Relaxed structures: Cs4AuCuAs2

A uniaxial stress strained Cs4AuCuAs2 along [100]. Positive strain is tensile. Indices refer to the conventional cell of the ordered crystal (C2/m). The atoms and the rest of the lattice relaxed, so that the only stress is the imposed one.

Cs4AuCuAs2 (C2/m), relaxed in r2SCAN+rVV10:
{"group": "C2/m", "cell": {"a": 7.754, "b": 11.065, "c": 6.416, "beta": 90.99}, "sites": [["As", "4i", 0.2316, 0, 0.2338], ["Au", "2c", 0, 0, 0.5], ["Cs", "8j", 0.1533, 0.3305, 0.2523], ["Cu", "2a", 0, 0, 0]]}

Cs4AuCuAs2 (C2/m), -1.5% uniaxial strain along [100], relaxed in r2SCAN:
{"group": "C2/m", "cell": {"a": 7.678, "b": 11.226, "c": 6.644, "beta": 90.71}, "sites": [["As", "4i", 0.2275, 0, 0.2334], ["Au", "2c", 0, 0, 0.5], ["Cs", "8j", 0.157, 0.3316, 0.2513], ["Cu", "2a", 0, 0, 0]]}

Cs4AuCuAs2 (C2/m), -1.5% uniaxial strain along [100], relaxed in PBEsol:
{"group": "C2/m", "cell": {"a": 7.609, "b": 11.046, "c": 6.452, "beta": 90.73}, "sites": [["As", "4i", 0.2334, 0, 0.2335], ["Au", "2c", 0, 0, 0.5], ["Cs", "8j", 0.1566, 0.3313, 0.2513], ["Cu", "2a", 0, 0, 0]]}

Cs4AuCuAs2 (C2/m), -1.5% uniaxial strain along [100], relaxed in r2SCAN+rVV10:
{"group": "C2/m", "cell": {"a": 7.637, "b": 11.093, "c": 6.484, "beta": 90.87}, "sites": [["As", "4i", 0.2325, 0, 0.2335], ["Au", "2c", 0, 0, 0.5], ["Cs", "8j", 0.155, 0.3306, 0.252], ["Cu", "2a", 0, 0, 0]]}

Cs4AuCuAs2 (C2/m), -0.75% uniaxial strain along [100], relaxed in r2SCAN:
{"group": "C2/m", "cell": {"a": 7.736, "b": 11.212, "c": 6.607, "beta": 90.78}, "sites": [["As", "4i", 0.2272, 0, 0.2336], ["Au", "2c", 0, 0, 0.5], ["Cs", "8j", 0.1563, 0.3316, 0.2515], ["Cu", "2a", 0, 0, 0]]}

Cs4AuCuAs2 (C2/m), -0.75% uniaxial strain along [100], relaxed in PBEsol:
{"group": "C2/m", "cell": {"a": 7.667, "b": 11.03, "c": 6.416, "beta": 90.8}, "sites": [["As", "4i", 0.233, 0, 0.2337], ["Au", "2c", 0, 0, 0.5], ["Cs", "8j", 0.1558, 0.3312, 0.2514], ["Cu", "2a", 0, 0, 0]]}

Cs4AuCuAs2 (C2/m), -0.75% uniaxial strain along [100], relaxed in r2SCAN+rVV10:
{"group": "C2/m", "cell": {"a": 7.696, "b": 11.079, "c": 6.449, "beta": 90.93}, "sites": [["As", "4i", 0.2321, 0, 0.2337], ["Au", "2c", 0, 0, 0.5], ["Cs", "8j", 0.1541, 0.3305, 0.2521], ["Cu", "2a", 0, 0, 0]]}

Cs4AuCuAs2 (C2/m), +0.75% uniaxial strain along [100], relaxed in r2SCAN:
{"group": "C2/m", "cell": {"a": 7.853, "b": 11.186, "c": 6.536, "beta": 90.91}, "sites": [["As", "4i", 0.2265, 0, 0.2339], ["Au", "2c", 0, 0, 0.5], ["Cs", "8j", 0.155, 0.3315, 0.2518], ["Cu", "2a", 0, 0, 0]]}

Cs4AuCuAs2 (C2/m), +0.75% uniaxial strain along [100], relaxed in PBEsol:
{"group": "C2/m", "cell": {"a": 7.783, "b": 11.004, "c": 6.35, "beta": 90.92}, "sites": [["As", "4i", 0.232, 0, 0.2341], ["Au", "2c", 0, 0, 0.5], ["Cs", "8j", 0.1544, 0.3312, 0.2517], ["Cu", "2a", 0, 0, 0]]}

Cs4AuCuAs2 (C2/m), +0.75% uniaxial strain along [100], relaxed in r2SCAN+rVV10:
{"group": "C2/m", "cell": {"a": 7.812, "b": 11.051, "c": 6.385, "beta": 91.05}, "sites": [["As", "4i", 0.2311, 0, 0.2339], ["Au", "2c", 0, 0, 0.5], ["Cs", "8j", 0.1526, 0.3305, 0.2524], ["Cu", "2a", 0, 0, 0]]}

Cs4AuCuAs2 (C2/m), +1.5% uniaxial strain along [100], relaxed in r2SCAN:
{"group": "C2/m", "cell": {"a": 7.912, "b": 11.173, "c": 6.503, "beta": 90.97}, "sites": [["As", "4i", 0.226, 0, 0.2341], ["Au", "2c", 0, 0, 0.5], ["Cs", "8j", 0.1544, 0.3315, 0.2519], ["Cu", "2a", 0, 0, 0]]}

Cs4AuCuAs2 (C2/m), +1.5% uniaxial strain along [100], relaxed in PBEsol:
{"group": "C2/m", "cell": {"a": 7.841, "b": 10.991, "c": 6.319, "beta": 90.97}, "sites": [["As", "4i", 0.2314, 0, 0.2343], ["Au", "2c", 0, 0, 0.5], ["Cs", "8j", 0.1538, 0.3311, 0.2518], ["Cu", "2a", 0, 0, 0]]}

Cs4AuCuAs2 (C2/m), +1.5% uniaxial strain along [100], relaxed in r2SCAN+rVV10:
{"group": "C2/m", "cell": {"a": 7.87, "b": 11.038, "c": 6.355, "beta": 91.1}, "sites": [["As", "4i", 0.2306, 0, 0.2341], ["Au", "2c", 0, 0, 0.5], ["Cs", "8j", 0.1518, 0.3304, 0.2525], ["Cu", "2a", 0, 0, 0]]}

Cs4AuCuAs2 (C2/m), +1.5% uniaxial strain along [100], other dimensions held, relaxed in r2SCAN:
{"group": "C2/m", "cell": {"a": 7.912, "b": 11.198, "c": 6.572, "beta": 90.87}, "sites": [["As", "4i", 0.2243, 0, 0.234], ["Au", "2c", 0, 0, 0.5], ["Cs", "8j", 0.1554, 0.3317, 0.2517], ["Cu", "2a", 0, 0, 0]]}

Cs4AuCuAs2 (C2/m), +1.5% uniaxial strain along [100], other dimensions held, relaxed in PBEsol:
{"group": "C2/m", "cell": {"a": 7.841, "b": 11.017, "c": 6.382, "beta": 90.87}, "sites": [["As", "4i", 0.2298, 0, 0.2341], ["Au", "2c", 0, 0, 0.5], ["Cs", "8j", 0.1548, 0.3314, 0.2517], ["Cu", "2a", 0, 0, 0]]}

Cs4AuCuAs2 (C2/m), +1.5% uniaxial strain along [100], other dimensions held, relaxed in r2SCAN+rVV10:
{"group": "C2/m", "cell": {"a": 7.87, "b": 11.064, "c": 6.417, "beta": 91.01}, "sites": [["As", "4i", 0.2291, 0, 0.234], ["Au", "2c", 0, 0, 0.5], ["Cs", "8j", 0.1527, 0.3307, 0.2524], ["Cu", "2a", 0, 0, 0]]}
